Computed properties of Y2MgZrO6 (P21/c)

Y2MgZrO6 was derived from Y2CdZrO6 (P21/c; itself made from LaScO3 by substitution) by replacing Cd by Mg.

How was it computed?
Structure relaxed by PBE in the program Quantum ESPRESSO. Also run on that structure: the hybrid HSE06@PBE (GPAW). Relaxed separately: the machine-learned potential MACE-MPA-0+D3(BJ).

Computing times, on virtual CPUs of a shared server
Method | k-points | One run
PBE (Quantum ESPRESSO) | 2×4×4 | 1.9 min on 8 CPUs
HSE06@PBE (GPAW) | 1×2×2 | not given
MACE-MPA-0+D3(BJ) | n/a | under 1 s on 1 CPU
One run is the wall time to compute the 20-atom cell from scratch, at fixed geometry with those k-points, plus any analysis of its bands, orbitals and charges, which differs between methods.

Where are the atoms?
The crystal is monoclinic (P21/c). Its primitive cell in fractional coordinates:
a, b, c = 8.022, 5.406, 5.735 Å; α, β, γ = 90°, 91.23°, 90°
O 0.2586 0.8682 0.555
O 0.7414 0.3682 0.945
O 0.2586 0.6318 0.055
O 0.7414 0.1318 0.445
O 0.9507 0.689 0.3099
O 0.0493 0.189 0.1901
O 0.5841 0.8054 0.8021
O 0.4159 0.3054 0.6979
O 0.0493 0.311 0.6901
O 0.9507 0.811 0.8099
O 0.4159 0.1946 0.1979
O 0.5841 0.6946 0.3021
Y 0.2141 0.0198 0.9321
Y 0.7859 0.5198 0.5679
Y 0.2141 0.4802 0.4321
Y 0.7859 0.9802 0.0679
Zr 0.5 0.5 0
Zr 0.5 0 0.5
Mg 0 0 0.5
Mg 0 0.5 0

What does the calculation predict?
Method | Band gap (eV) | Formation energy (eV/atom) | Volume per atom (Å³) | Bulk modulus (GPa)
PBE | 3.87 | −3.329 | 12.43 | n/a
HSE06@PBE | 5.94 | n/a | n/a | n/a
MACE-MPA-0+D3(BJ) | n/a | −3.538 | 12.33 | 165

In PBE the gap is nearly direct; the valence edge is mainly O p; the conduction edge is mainly Zr d.

What is known of its stability?
At 0 K, MACE-MPA-0+D3(BJ) finds no imaginary vibration in a supercell of 80 atoms.